Relaxed structures: AgAuGa2Te8

In AgAuGa2Te8, every Te atom was replaced by S or Se. Each began in the structure of AgAuGa2Te8, and the atoms and the lattice relaxed within its symmetry.

AgAuGa2Te8 (P-1), unstable to distortion according to a learned potential, relaxed in r2SCAN:
{"group": "P-1", "cell": {"a": 6.78, "b": 6.979, "c": 8.337, "alpha": 105.71, "beta": 107.56, "gamma": 106.2}, "sites": [["Ag", "1a", 0, 0, 0], ["Au", "1b", 0, 0, 0.5], ["Ga", "1e", 0.5, 0.5, 0], ["Ga", "1h", 0.5, 0.5, 0.5], ["Te", "2i", 0.1795, 0.4355, 0.6552], ["Te", "2i", 0.1828, 0.443, 0.1561], ["Te", "2i", 0.3418, 0.041, 0.3635], ["Te", "2i", 0.3546, 0.0398, 0.8627]]}

AgAuGa2S8 (P-1), relaxed in PBEsol:
{"group": "P-1", "cell": {"a": 5.89, "b": 6.025, "c": 7.215, "alpha": 102.73, "beta": 106.66, "gamma": 106.81}, "sites": [["Ag", "1a", 0, 0, 0], ["Au", "1b", 0, 0, 0.5], ["Ga", "1e", 0.5, 0.5, 0], ["Ga", "1h", 0.5, 0.5, 0.5], ["S", "2i", 0.186, 0.4297, 0.6578], ["S", "2i", 0.1942, 0.4354, 0.1612], ["S", "2i", 0.3694, 0.0408, 0.3936], ["S", "2i", 0.3784, 0.0403, 0.8923]]}

AgAuGa2Se8 (P-1), relaxed in PBEsol:
{"group": "P-1", "cell": {"a": 6.183, "b": 6.31, "c": 7.595, "alpha": 104.49, "beta": 107.83, "gamma": 105.7}, "sites": [["Ag", "1a", 0, 0, 0], ["Au", "1b", 0, 0, 0.5], ["Ga", "1e", 0.5, 0.5, 0], ["Ga", "1h", 0.5, 0.5, 0.5], ["Se", "2i", 0.1815, 0.4397, 0.6569], ["Se", "2i", 0.186, 0.4442, 0.1584], ["Se", "2i", 0.3526, 0.0394, 0.372], ["Se", "2i", 0.3631, 0.0382, 0.8704]]}
